Computed properties of Hf2IrAgSn2 (R3m)

The starting structure is that of ZrPtSn (F-43m), with Pt replaced by equal parts of Ir and Ag and Zr replaced by Hf in one ordered arrangement.

How was it computed?
LDA: plane-wave DFT (VASP), gave the structure
HSE06@PBE: hybrid DFT (GPAW), at the LDA geometry
PET-OMat-S+D3(BJ): machine-learned potential, relaxed for itself

Computing times, on virtual CPUs of a shared server
Method | k-points | One run
LDA (VASP) | 7×7×7 | not given
SCAN (VASP) | 7×7×7 | not given
HSE06@PBE (GPAW) | 4×4×4 | 18 min on 2 CPUs
PET-OMat-S+D3(BJ) | n/a | under 1 s on 1 CPU
One run is the wall time to compute the 6-atom cell from scratch, at fixed geometry with those k-points, plus any analysis of its bands, orbitals and charges, which differs between methods.

The HSE06@PBE k-mesh misses a band edge, which was reached by a step of 0.20 eV along the LDA bands. Spin-orbit coupling is left out of the properties listed below, though the crystal holds Ir. In LDA, the conduction edge lies off the points of symmetry and was only roughly located, which at times puts the electron mass 10% or more off.

What does the calculation predict?
Property | LDA | HSE06@PBE | PET-OMat-S+D3(BJ)
Band gap (eV) | 0.78 | 1.03 | n/a
Formation energy (eV/atom) | −0.545 | n/a | −0.465
Volume per atom (Å³) | 20.75 | n/a | 21.43
Bulk modulus (GPa) | 142 | n/a | 124
Harmonic-mean electron mass (m_e) | 0.436 | n/a | n/a

In LDA the gap is indirect; the valence edge is mainly Hf d; the conduction edge is mainly Hf d and Ir d.

What is known of its stability?
At 0 K, LDA finds no imaginary vibration at the zone centre.

Where are the atoms?
The crystal is trigonal (R3m). Its primitive cell in fractional coordinates:
a, b, c = 4.454, 4.454, 7.691 Å; α, β, γ = 106.83°, 106.83°, 60°
Ag 0.8757 0.8757 0.6271
Sn 0.0028 0.0028 0.0085
Sn 0.4981 0.4981 0.4942
Hf 0.7464 0.7464 0.2392
Hf 0.2539 0.2539 0.7618
Ir 0.373 0.373 0.1191